Relaxed structures: InSb3Se3Te3

One point defect at a time was put into a sheet of InSb3Se3Te3: Te-on-Se antisite (site 1 of 3); Te-on-Se antisite (site 2 of 3). The perfect cell has 20 atoms. Its lattice was held, and the atoms relaxed.

A sheet of InSb3Se3Te3, relaxed in PBEsol (VASP):
20
Lattice="7.0814 4.1232 0 -7.0814 4.1232 0 0 0 20.2547" pbc="T T F"
Te 1.188 2.062 6.496
Te 1.188 6.185 6.496
Se -2.304 4.123 6.841
Se 4.777 4.123 6.841
In -1.178 2.062 8.231
Sb -4.652 4.123 8.19
Sb 2.43 4.123 8.19
In -1.178 6.185 8.231
Te -3.525 2.062 10.239
Te -0.035 4.123 10.176
Te 7.046 4.123 10.176
Te -3.525 6.185 10.239
Sb -2.364 4.123 12.221
Sb 4.717 4.123 12.221
Sb 1.147 2.062 12.26
Sb 1.147 6.185 12.26
Se -1.193 2.062 13.741
Se -4.788 4.123 13.71
Se 2.294 4.123 13.71
Se -1.193 6.185 13.741

A neutral Te-on-Se antisite (site 1 of 3) in a sheet of InSb3Se3Te3, 20-atom cell, relaxed in PBEsol (VASP):
20
Lattice="7.0814 4.1232 0 -7.0814 4.1232 0 0 0 20.2547" pbc="T T F"
Te 1.198 2.057 6.502
Te 1.198 6.189 6.502
Te -2.291 4.123 6.607
Se 4.789 4.123 6.856
Sb -4.692 4.123 8.182
Sb 2.443 4.123 8.204
In -1.157 2.034 8.256
In -1.157 6.212 8.256
Te -3.53 2.067 10.246
Te -0.038 4.123 10.186
Te 7.041 4.123 10.202
Te -3.53 6.179 10.246
Sb -2.364 4.123 12.231
Sb 4.703 4.123 12.223
Sb 1.146 2.067 12.278
Sb 1.146 6.179 12.278
Se -1.199 2.067 13.75
Se -4.791 4.123 13.724
Se 2.281 4.123 13.733
Se -1.199 6.18 13.75

A neutral Te-on-Se antisite (site 2 of 3) in a sheet of InSb3Se3Te3, 20-atom cell, relaxed in PBEsol (VASP):
20
Lattice="7.0814 4.1232 0 -7.0814 4.1232 0 0 0 20.2547" pbc="T T F"
Te 1.203 2.062 6.478
Te 1.188 6.185 6.492
Se -2.307 4.126 6.832
Se 4.775 4.121 6.832
In -1.163 2.062 8.198
Sb -4.656 4.126 8.19
Sb 2.426 4.121 8.19
In -1.177 6.185 8.213
Te -3.522 2.062 10.211
Te -0.04 4.114 10.165
Te 7.041 4.132 10.165
Te -3.52 6.185 10.236
Sb 1.151 2.062 12.212
Sb -2.384 4.095 12.225
Sb 4.697 4.152 12.225
Sb 1.177 6.185 12.232
Se -1.205 2.062 13.728
Se -4.78 4.109 13.69
Se 2.301 4.137 13.69
Te -1.206 6.185 14.005
